Relaxed structures: C

Sheets with different numbers of (0001) layers were taken from layered C, stacked as in the bulk. Each sheet stands free in vacuum, and its atoms and in-plane lattice relaxed.

A sheet of C (P63/mmc), 5 layers, relaxed in rev-vdW-DF2 (VASP):
10
Lattice="2.4657 0 0 -1.2329 2.1354 0 0 0 26.2303" pbc="T T F"
C 0 0 6.485
C 1.233 0.712 6.484
C 0 0 9.803
C 0 1.424 9.803
C 0 0 13.115
C 1.233 0.712 13.115
C 0 0 16.427
C 0 1.424 16.427
C 0 0 19.745
C 1.233 0.712 19.746

A sheet of C (P63/mmc), 5 layers, relaxed in LDA (GPAW):
10
Lattice="2.4462 0 0 -1.2231 2.1185 0 0 0 26.2303" pbc="T T F"
C 0 0 6.491
C 1.223 0.706 6.49
C 0 0 9.799
C 0 1.412 9.799
C 0 0 13.115
C 1.223 0.706 13.115
C 0 0 16.432
C 0 1.412 16.431
C 0 0 19.739
C 1.223 0.706 19.74
